Relaxed structures: SrF2

Films of SrF2 with (010) faces were cut to different thicknesses. Each has the bulk's composition, and bare surfaces. The in-plane lattice was held at the bulk's, and all atoms relaxed.

The (010) surface of SrF2 (Pnma), 3.8 Å film, relaxed in PBEsol (VASP):
12
Lattice="7.3923 0 0 0 6.2588 0 0 0 14.885" pbc="T T F"
F 0.782 0.683 6.262
F 2.914 3.812 6.262
F 4.837 0.417 6.565
F 6.252 3.546 6.565
Sr 2.842 1.583 7.06
Sr 0.854 4.713 7.06
Sr 6.538 1.546 7.825
Sr 4.551 4.676 7.825
F 1.14 2.712 8.32
F 2.556 5.842 8.32
F 4.479 2.446 8.623
F 6.61 5.576 8.623

The (010) surface of SrF2 (Pnma), 5.7 Å film, relaxed in PBEsol (VASP):
18
Lattice="7.3923 0 0 0 6.2588 0 0 0 16.77" pbc="T T F"
F 0.915 0.652 5.933
F 2.781 3.781 5.933
Sr 2.971 1.536 6.537
Sr 0.725 4.665 6.537
F 4.964 0.328 6.814
F 6.124 3.458 6.814
Sr 6.442 1.637 8.385
F 4.057 2.46 8.385
F 1.24 2.875 8.385
Sr 4.647 4.767 8.385
F 7.031 5.589 8.385
F 2.457 6.004 8.385
F 4.964 0.328 9.956
F 6.124 3.458 9.956
Sr 2.971 1.536 10.233
Sr 0.725 4.665 10.233
F 0.915 0.652 10.837
F 2.781 3.781 10.837

The (010) surface of SrF2 (Pnma), 7.5 Å film, relaxed in PBEsol (VASP):
24
Lattice="7.3923 0 0 0 6.2588 0 0 0 18.6549" pbc="T T F"
F 0.727 0.698 6.183
F 2.969 3.827 6.183
F 4.921 0.249 6.712
Sr 2.908 1.506 6.712
F 6.167 3.379 6.712
Sr 0.788 4.635 6.712
Sr 6.588 1.461 8.114
Sr 4.5 4.591 8.114
F 1.303 2.799 8.232
F 2.393 5.929 8.232
F 4.247 2.204 8.514
F 6.842 5.333 8.514
F 0.55 0.926 10.141
F 3.146 4.055 10.141
F 4.999 0.33 10.423
F 6.089 3.46 10.423
Sr 2.892 1.668 10.541
Sr 0.804 4.798 10.541
Sr 6.604 1.624 11.943
F 1.225 2.88 11.943
Sr 4.484 4.753 11.943
F 2.471 6.009 11.943
F 4.423 2.432 12.472
F 6.665 5.561 12.472
